Crystal record: CaLa5 (C2/m)

The starting structure is that of La (Fm-3m), with 1/6 of the La replaced by Ca in one ordered arrangement.

PBE: plane-wave DFT (VASP), gave the structure
PET-OMat-S: machine-learned potential, relaxed for itself

Computing times, on virtual CPUs of a shared server
Method | k-points | One run
PBE (VASP) | 10×6×10 | 4.2 min on 12 CPUs
PET-OMat-S | n/a | under 1 s on 1 CPU
One run is the wall time to compute the 6-atom cell from scratch, at fixed geometry with those k-points, plus any analysis of its bands, orbitals and charges, which differs between methods.

The density of states is a broadened average over interpolated bands, and can be 20% or more from the value at the Fermi level itself.

Formation energy (eV/atom): PBE gives 0.029, PET-OMat-S gives 0.028
Volume per atom (Å³): PBE gives 37.88, PET-OMat-S gives 38.00
Bulk modulus (GPa): PET-OMat-S gives 22
Density of states at E_F (states/eV per atom): PBE gives 1.67

It has no band gap in PBE, and the states at the Fermi level are mainly La d. Local-orbital PBEsol in the program SIESTA disagrees on the volume per atom, giving 35.19 Å³.

At 0 K, PET-OMat-S finds no imaginary vibration in a supercell of 48 atoms. In PBE it is unstable against its elements.

The crystal is monoclinic (C2/m). Its primitive cell in extended XYZ format, in Å:
6
Lattice="0 3.7528 0 -2.1774 0 6.1835 7.6169 -1.8764 6.1822" pbc="T T T"
Ca -1.089 1.876 3.092
La 1.101 1.876 6.235
La 2.241 0 3.07
La 4.338 0 6.13
La 3.198 1.876 9.296
La 0 0 0